Crystal record: FeZn3Ni3Ge (P4mm)

This crystal was derived from FeCo3Ni3Ge (P4mm; itself made from Ni3Fe by substitution) by replacing Co by Zn.

How was it computed?
We optimised the atoms and lattice with plane-wave PBEsol, keeping the symmetry. For comparison we relaxed it with the machine-learned potential MACE-MPA-0.

Computing times, on virtual CPUs of a shared Intel Xeon (Granite Rapids) server
Method | k-points | One run
PBEsol | 12×12×6 | 2 min on 6 CPUs
MACE-MPA-0 | n/a | under 1 s on 1 CPU
One run is the wall time to compute the 8-atom cell from scratch, at fixed geometry with those k-points, plus any analysis of its bands, orbitals and charges, which differs between methods.

The density of states is a broadened average over interpolated bands, and can be 20% or more from the value at the Fermi level itself. Bulk FeZn3Ni3Ge was computed with parallel spins. At its relaxed geometry under PBEsol, the lower of two antiparallel starts ends about 25 meV per magnetic atom higher, and no other order was tried.

What does the calculation predict?
Formation energy (eV/atom): PBEsol gives −0.095, MACE-MPA-0 gives −0.096
Spin moment per atom (μB): PBEsol gives 0.39
Volume per atom (Å³): PBEsol gives 12.05, MACE-MPA-0 gives 12.65
Bulk modulus (GPa): MACE-MPA-0 gives 122
Density of states at E_F (states/eV per atom): PBEsol gives 0.69

It has no band gap in PBEsol, and the states at the Fermi level are mainly Ni d and Fe d.

What is known of its stability?
At 0 K, MACE-MPA-0 finds no imaginary vibration in a supercell of 32 atoms.

Where are the atoms?
Tetragonal, P4mm (No. 99), with a = 3.572 Å, c = 7.559 Å
Fe 1a (0, 0, 0.485)
Zn 2c (0, 1/2, 0.746), 1b (1/2, 1/2, 0.481)
Ni 1b (1/2, 1/2, 0.001), 2c (0, 1/2, 0.252)
Ge 1a (0, 0, 0.037)